Relaxed structures: TiNb5

In TiNb5, one Ti atom in 4 was replaced by Zr, Hf or W. All runs used one cell of 24 atoms, in which the atoms and the lattice relaxed.

TiNb5 (C2/m), relaxed in r2SCAN:
{"group": "C2/m", "cell": {"a": 4.638, "b": 13.977, "c": 3.303, "beta": 90.03}, "sites": [["Nb", "2d", 0, 0.5, 0.5], ["Nb", "4g", 0, 0.3375, 0], ["Nb", "4h", 0, 0.1697, 0.5], ["Ti", "2a", 0, 0, 0]]}

TiNb5 (C2/m), relaxed in PBEsol:
{"group": "C2/m", "cell": {"a": 4.599, "b": 13.837, "c": 3.265, "beta": 90.06}, "sites": [["Nb", "2d", 0, 0.5, 0.5], ["Nb", "4g", 0, 0.3367, 0], ["Nb", "4h", 0, 0.1688, 0.5], ["Ti", "2a", 0, 0, 0]]}

Zr substituting for Ti in TiNb5 (C2/m), 1 in 4, relaxed in r2SCAN:
{"group": "C2/m", "cell": {"a": 8.118, "b": 13.984, "c": 8.116, "beta": 109.65}, "sites": [["Nb", "4g", 0, 0.3374, 0], ["Nb", "4h", 0, 0.1631, 0.5], ["Nb", "4i", 0.1176, 0.5, 0.8735], ["Nb", "4i", 0.1283, 0, 0.3813], ["Nb", "8j", 0.1259, 0.3299, 0.3763], ["Nb", "8j", 0.1261, 0.173, 0.8717], ["Nb", "8j", 0.2471, 0.3362, 0.7479], ["Ti", "2d", 0, 0.5, 0.5], ["Ti", "4i", 0.2496, 0, 0.7483], ["Zr", "2a", 0, 0, 0]]}

Zr substituting for Ti in TiNb5 (C2/m), 1 in 4, relaxed in PBEsol:
{"group": "C2/m", "cell": {"a": 8.026, "b": 13.872, "c": 8.016, "beta": 109.51}, "sites": [["Nb", "4g", 0, 0.3367, 0], ["Nb", "4h", 0, 0.1636, 0.5], ["Nb", "4i", 0.1185, 0.5, 0.8731], ["Nb", "4i", 0.1281, 0, 0.3809], ["Nb", "8j", 0.1255, 0.331, 0.3763], ["Nb", "8j", 0.1261, 0.1718, 0.8721], ["Nb", "8j", 0.2474, 0.3355, 0.748], ["Ti", "2d", 0, 0.5, 0.5], ["Ti", "4i", 0.2493, 0.5, 0.2521], ["Zr", "2a", 0, 0, 0]]}

Zr substituting for Ti in TiNb5 (C2/m), 1 in 4, relaxed in HSE06:
{"group": "C2/m", "cell": {"a": 8.099, "b": 13.881, "c": 8.122, "beta": 109.63}, "sites": [["Nb", "4g", 0, 0.3381, 0], ["Nb", "4h", 0, 0.1623, 0.5], ["Nb", "4i", 0.1154, 0.5, 0.8753], ["Nb", "4i", 0.1289, 0, 0.3822], ["Nb", "8j", 0.1258, 0.1749, 0.8705], ["Nb", "8j", 0.127, 0.3286, 0.3765], ["Nb", "8j", 0.2459, 0.3373, 0.7477], ["Ti", "2d", 0, 0.5, 0.5], ["Ti", "4i", 0.2474, 0, 0.7476], ["Zr", "2a", 0, 0, 0]]}

Hf substituting for Ti in TiNb5 (C2/m), 1 in 4, relaxed in r2SCAN:
{"group": "C2/m", "cell": {"a": 8.114, "b": 13.976, "c": 8.117, "beta": 109.69}, "sites": [["Hf", "2a", 0, 0, 0], ["Nb", "4g", 0, 0.3371, 0], ["Nb", "4h", 0, 0.1634, 0.5], ["Nb", "4i", 0.1168, 0.5, 0.8737], ["Nb", "4i", 0.1283, 0, 0.3819], ["Nb", "8j", 0.1256, 0.173, 0.8718], ["Nb", "8j", 0.1262, 0.3298, 0.376], ["Nb", "8j", 0.248, 0.3371, 0.7488], ["Ti", "2d", 0, 0.5, 0.5], ["Ti", "4i", 0.2474, 0, 0.7505]]}

Hf substituting for Ti in TiNb5 (C2/m), 1 in 4, relaxed in PBEsol:
{"group": "C2/m", "cell": {"a": 8.024, "b": 13.864, "c": 8.017, "beta": 109.57}, "sites": [["Hf", "2a", 0, 0, 0], ["Nb", "4g", 0, 0.3364, 0], ["Nb", "4h", 0, 0.1639, 0.5], ["Nb", "4i", 0.1177, 0.5, 0.8731], ["Nb", "4i", 0.1283, 0, 0.3815], ["Nb", "8j", 0.1258, 0.3308, 0.3761], ["Nb", "8j", 0.1259, 0.1719, 0.8721], ["Nb", "8j", 0.2483, 0.3363, 0.7488], ["Ti", "2d", 0, 0.5, 0.5], ["Ti", "4i", 0.2485, 0, 0.7501]]}

Hf substituting for Ti in TiNb5 (C2/m), 1 in 4, relaxed in HSE06:
{"group": "C2/m", "cell": {"a": 8.103, "b": 13.879, "c": 8.12, "beta": 109.7}, "sites": [["Hf", "2a", 0, 0, 0], ["Nb", "4g", 0, 0.3375, 0], ["Nb", "4h", 0, 0.1627, 0.5], ["Nb", "4i", 0.1135, 0.5, 0.8758], ["Nb", "4i", 0.1294, 0, 0.3834], ["Nb", "8j", 0.1249, 0.1753, 0.8705], ["Nb", "8j", 0.1277, 0.3285, 0.3761], ["Nb", "8j", 0.2462, 0.3379, 0.7481], ["Ti", "2d", 0, 0.5, 0.5], ["Ti", "4i", 0.2444, 0, 0.7497]]}

W substituting for Ti in TiNb5 (C2/m), 1 in 4, relaxed in r2SCAN:
{"group": "C2/m", "cell": {"a": 8.053, "b": 13.952, "c": 8.07, "beta": 109.7}, "sites": [["Nb", "4g", 0, 0.3377, 0], ["Nb", "4h", 0, 0.1613, 0.5], ["Nb", "4i", 0.1223, 0, 0.3671], ["Nb", "4i", 0.1331, 0.5, 0.8777], ["Nb", "8j", 0.1236, 0.3311, 0.3746], ["Nb", "8j", 0.1237, 0.1656, 0.878], ["Nb", "8j", 0.2473, 0.3346, 0.7469], ["Ti", "2d", 0, 0.5, 0.5], ["Ti", "4i", 0.2457, 0.5, 0.255], ["W", "2a", 0, 0, 0]]}

W substituting for Ti in TiNb5 (C2/m), 1 in 4, relaxed in PBEsol:
{"group": "C2/m", "cell": {"a": 7.975, "b": 13.819, "c": 7.985, "beta": 109.61}, "sites": [["Nb", "4g", 0, 0.3368, 0], ["Nb", "4h", 0, 0.1622, 0.5], ["Nb", "4i", 0.1229, 0, 0.3689], ["Nb", "4i", 0.1308, 0.5, 0.8772], ["Nb", "8j", 0.1238, 0.1656, 0.8773], ["Nb", "8j", 0.1242, 0.3317, 0.3748], ["Nb", "8j", 0.2478, 0.3346, 0.7476], ["Ti", "2d", 0, 0.5, 0.5], ["Ti", "4i", 0.2466, 0.5, 0.2537], ["W", "2a", 0, 0, 0]]}

W substituting for Ti in TiNb5 (C2/m), 1 in 4, relaxed in HSE06:
{"group": "C2/m", "cell": {"a": 8.001, "b": 13.969, "c": 8.055, "beta": 109.93}, "sites": [["Nb", "4g", 0, 0.3396, 0], ["Nb", "4h", 0, 0.1595, 0.5], ["Nb", "4i", 0.1213, 0, 0.3654], ["Nb", "4i", 0.1362, 0.5, 0.8787], ["Nb", "8j", 0.1218, 0.3306, 0.3745], ["Nb", "8j", 0.1242, 0.1661, 0.8785], ["Nb", "8j", 0.2468, 0.3352, 0.7456], ["Ti", "2d", 0, 0.5, 0.5], ["Ti", "4i", 0.2438, 0.5, 0.2585], ["W", "2a", 0, 0, 0]]}
